Crystal record: NbWSe4 (Cm)

The starting structure is that of WS2 (R3m), with S replaced by Se and half of the W replaced by Nb in one ordered arrangement.

Method
PBE+D3(BJ): plane-wave DFT (GPAW), gave the structure

Computing times, on virtual CPUs of a shared server
Method | k-points | One run
PBE+D3(BJ) (GPAW) | 11×6×11 | 3.3 min on 8 CPUs
One run is the wall time to compute the 6-atom cell from scratch, at fixed geometry with those k-points, plus any analysis of its bands, orbitals and charges, which differs between methods.

The density of states is a broadened average over interpolated bands, and can be 20% or more from the value at the Fermi level itself.

Structure
The crystal is monoclinic, Cm (No. 8), with a = 12.573 Å, b = 3.355 Å, c = 5.809 Å, β = 98.9°. Its sites are Se 2a (0.8667, 0, 0.292), 2a (0.1310, 0, 0.380), 2a (0.3615, 0, 0.784), 2a (0.6364, 0, 0.876); Nb 2a (0.9991, 0, 0.991); W 2a (0.4991, 0, 0.508).

Properties
Property | PBE+D3(BJ)
Formation energy (eV/atom) | −0.708
Volume per atom (Å³) | 20.17
Density of states at E_F (states/eV per atom) | 0.49

It has no band gap in PBE+D3(BJ), and the states at the Fermi level are mainly Nb d, W d and Se p.